Relaxed structures: InGaN2

Biaxial strain was applied to InGaN2 in the (010) plane. Positive strain is tensile. Indices refer to the conventional cell of the ordered crystal (Cm). The atoms and the rest of the lattice relaxed, so that the only stress is the imposed one.

InGaN2 (Cm), -1.2% biaxial strain in the (010) plane, relaxed in PBEsol (Quantum ESPRESSO):
{"group": "Cm", "cell": {"a": 12.28, "b": 3.373, "c": 7.847, "beta": 104.94}, "sites": [["Ga", "2a", 0.2243, 0.5, 0.943], ["Ga", "2a", 0.2793, 0.5, 0.5532], ["Ga", "2a", 0.3834, 0, 0.2796], ["In", "2a", 0.0577, 0, 0.6108], ["In", "2a", 0.1135, 0, 0.2206], ["In", "2a", 0.4371, 0, 0.8917], ["N", "2a", 0.0067, 0.5, 0.1681], ["N", "2a", 0.0771, 0.5, 0.7798], ["N", "2a", 0.1963, 0, 0.4932], ["N", "2a", 0.2449, 0, 0.0846], ["N", "2a", 0.3353, 0.5, 0.8062], ["N", "2a", 0.3943, 0.5, 0.4193]]}

InGaN2 (Cm), +1.2% biaxial strain in the (010) plane, relaxed in PBEsol (Quantum ESPRESSO):
{"group": "Cm", "cell": {"a": 12.578, "b": 3.31, "c": 8.038, "beta": 104.94}, "sites": [["Ga", "2a", 0.2245, 0.5, 0.9417], ["Ga", "2a", 0.2801, 0.5, 0.554], ["Ga", "2a", 0.3837, 0, 0.278], ["In", "2a", 0.0579, 0, 0.6093], ["In", "2a", 0.1147, 0, 0.2214], ["In", "2a", 0.4389, 0, 0.892], ["N", "2a", 0.0045, 0.5, 0.1651], ["N", "2a", 0.078, 0.5, 0.7827], ["N", "2a", 0.194, 0, 0.491], ["N", "2a", 0.2453, 0, 0.0878], ["N", "2a", 0.3334, 0.5, 0.8045], ["N", "2a", 0.395, 0.5, 0.4226]]}

InGaN2 (Cm), +2.4% biaxial strain in the (010) plane, relaxed in PBEsol (Quantum ESPRESSO):
{"group": "Cm", "cell": {"a": 12.727, "b": 3.285, "c": 8.133, "beta": 104.94}, "sites": [["Ga", "2a", 0.2246, 0.5, 0.9412], ["Ga", "2a", 0.2803, 0.5, 0.5544], ["Ga", "2a", 0.3839, 0, 0.2773], ["In", "2a", 0.058, 0, 0.6088], ["In", "2a", 0.1151, 0, 0.2218], ["In", "2a", 0.4397, 0, 0.8921], ["N", "2a", 0.0036, 0.5, 0.1638], ["N", "2a", 0.0783, 0.5, 0.7839], ["N", "2a", 0.1931, 0, 0.4901], ["N", "2a", 0.2454, 0, 0.089], ["N", "2a", 0.3327, 0.5, 0.8038], ["N", "2a", 0.3953, 0.5, 0.4238]]}

InGaN2 (Cm), +2.4% biaxial strain in the (010) plane, other dimensions held, relaxed in PBEsol (Quantum ESPRESSO):
{"group": "Cm", "cell": {"a": 12.727, "b": 3.339, "c": 8.133, "beta": 104.94}, "sites": [["Ga", "2a", 0.2245, 0.5, 0.9415], ["Ga", "2a", 0.2801, 0.5, 0.5542], ["Ga", "2a", 0.3838, 0, 0.2775], ["In", "2a", 0.0582, 0, 0.6099], ["In", "2a", 0.1144, 0, 0.222], ["In", "2a", 0.439, 0, 0.8918], ["N", "2a", 0.0044, 0.5, 0.1644], ["N", "2a", 0.0781, 0.5, 0.7826], ["N", "2a", 0.1939, 0, 0.491], ["N", "2a", 0.245, 0, 0.088], ["N", "2a", 0.3335, 0.5, 0.8045], ["N", "2a", 0.3951, 0.5, 0.4227]]}
